Relaxed structures: Sc5Si3

In Sc5Si3, one Sc atom in 20 (8-fold site) was replaced by Rh, Gd or Er. All runs used one cell of 32 atoms, in which the atoms and the lattice relaxed.

Sc5Si3 (P63/mcm), relaxed in PBEsol (our DFT code):
{"group": "P6_3/mcm", "cell": {"a": 7.826, "c": 5.751}, "sites": [["Sc", "4d", "1/3", "2/3", 0], ["Sc", "6g", 0, 0.2418, 0.25], ["Si", "6g", 0, 0.3956, 0.75]]}

Rh substituting for Sc (8-fold site) in Sc5Si3 (P63/mcm), 1 in 20, relaxed in PBEsol (our DFT code):
{"group": "P312", "cell": {"a": 7.792, "c": 11.29}, "sites": [["Rh", "1c", "1/3", "2/3", 0], ["Sc", "1d", "1/3", "2/3", 0.5], ["Sc", "1e", "2/3", "1/3", 0], ["Sc", "1f", "2/3", "1/3", 0.5], ["Sc", "2h", "1/3", "2/3", 0.2431], ["Sc", "2i", "2/3", "1/3", 0.2469], ["Sc", "6l", 0.0017, 0.2429, 0.626], ["Sc", "6l", 0.2414, 0.002, 0.1224], ["Si", "6l", 0.0002, 0.3962, 0.3726], ["Si", "6l", 0.0079, 0.4048, 0.8915]]}

Rh substituting for Sc (8-fold site) in Sc5Si3 (P63/mcm), 1 in 20, relaxed in r2SCAN (VASP):
{"group": "P312", "cell": {"a": 7.863, "c": 11.46}, "sites": [["Rh", "1c", "1/3", "2/3", 0], ["Sc", "1d", "1/3", "2/3", 0.5], ["Sc", "1e", "2/3", "1/3", 0], ["Sc", "1f", "2/3", "1/3", 0.5], ["Sc", "2h", "1/3", "2/3", 0.2423], ["Sc", "2i", "2/3", "1/3", 0.2471], ["Sc", "6l", 0.0016, 0.2433, 0.626], ["Sc", "6l", 0.242, 0.0017, 0.1219], ["Si", "6l", 0.0003, 0.395, 0.3724], ["Si", "6l", 0.0073, 0.4034, 0.8915]]}

Gd substituting for Sc (8-fold site) in Sc5Si3 (P63/mcm), 1 in 20, spin-polarized, relaxed in PBEsol (our DFT code):
{"group": "P312", "cell": {"a": 7.855, "c": 11.603}, "sites": [["Gd", "1c", "1/3", "2/3", 0], ["Sc", "1d", "1/3", "2/3", 0.5], ["Sc", "1e", "2/3", "1/3", 0], ["Sc", "1f", "2/3", "1/3", 0.5], ["Sc", "2h", "1/3", "2/3", 0.2529], ["Sc", "2i", "2/3", "1/3", 0.2527], ["Sc", "6l", 0.2417, 0.0001, 0.1277], ["Sc", "6l", 0.2424, 0.0006, 0.624], ["Si", "6l", 0.0002, 0.3955, 0.3762], ["Si", "6l", 0.3967, 0.0059, 0.8675]]}

Gd substituting for Sc (8-fold site) in Sc5Si3 (P63/mcm), 1 in 20, spin-polarized, relaxed in r2SCAN (VASP):
{"group": "P312", "cell": {"a": 7.926, "c": 11.792}, "sites": [["Gd", "1c", "1/3", "2/3", 0], ["Sc", "1d", "1/3", "2/3", 0.5], ["Sc", "1e", "2/3", "1/3", 0], ["Sc", "1f", "2/3", "1/3", 0.5], ["Sc", "2h", "1/3", "2/3", 0.2536], ["Sc", "2i", "2/3", "1/3", 0.2528], ["Sc", "6l", 0.2417, 0, 0.1277], ["Sc", "6l", 0.2426, 0.0006, 0.6239], ["Si", "6l", 0.0002, 0.3943, 0.3764], ["Si", "6l", 0.3955, 0.006, 0.8677]]}
